Computed properties of Mg3Rh4Al (P4/mmm)

The starting structure is a calculated one from the Alexandria database (agm005967404).

The geometry is from r2SCAN (our DFT code, 500 eV cutoff) under symmetry constraints. Values from PBEsol (our DFT code) follow a separate relaxation.

Computing times, on virtual CPUs of a shared AMD EPYC server
Method | k-points | One run
r2SCAN (our DFT code) | 12×12×3 | 49 s on 1 CPU
PBEsol (our DFT code) | 12×12×3 | 33 s on 1 CPU
mBEEF (VASP) | 12×12×3 | not given
r2SCAN+D3(BJ)-ATM+SOC (our DFT code) | 12×12×3 | 86 s on 4 CPUs
HSE06 (our DFT code) | 10×10×3 | 33 s on 6 CPUs
One run is the wall time to compute the 8-atom cell from scratch, at fixed geometry with those k-points, plus any analysis of its bands, orbitals and charges, which differs between methods.

The resistivity is only the part that phonons cause in a perfect, ordered crystal, by the Boltzmann equation with harmonic phonons and no thermal expansion. In tests, half of 74 compounds measured 1.1 to 2 times r2SCAN's value, or 1.2 to 2.1 times PBEsol's, in part from their defects. A quarter measured more, carbides often several times as much, and a few about a third less than was computed. The mean over directions is the inverse of the mean conductivity, and is near a polycrystal's value.

Property | Method and value
Formation energy (eV/atom) | r2SCAN gives −0.676, PBEsol gives −0.593
Volume per atom (Å³) | r2SCAN gives 14.31, PBEsol gives 14.22
Resistivity from phonons at 300 K (mean over directions), in μΩ cm | r2SCAN gives 4.76, PBEsol gives 5.45
Bulk modulus (GPa) | PBEsol gives 143

It has no band gap in r2SCAN, and the states at the Fermi level are mainly Rh d. It has none in HSE06 either.

At 0 K, r2SCAN finds no imaginary vibration in a supercell of 256 atoms.

The crystal is tetragonal (P4/mmm). Its primitive cell in JSON:
{"lattice_angstrom": [[3.044, 0.0, 0.0], [0.0, 3.044, 0.0], [0.0, 0.0, 12.3578]], "species": ["Mg", "Mg", "Mg", "Al", "Rh", "Rh", "Rh", "Rh"], "fractional": [[0.0, 0.0, 0.0], [0.0, 0.0, 0.2531], [0.0, 0.0, 0.7469], [0.0, 0.0, 0.5], [0.5, 0.5, 0.1273], [0.5, 0.5, 0.8727], [0.5, 0.5, 0.3849], [0.5, 0.5, 0.6151]]}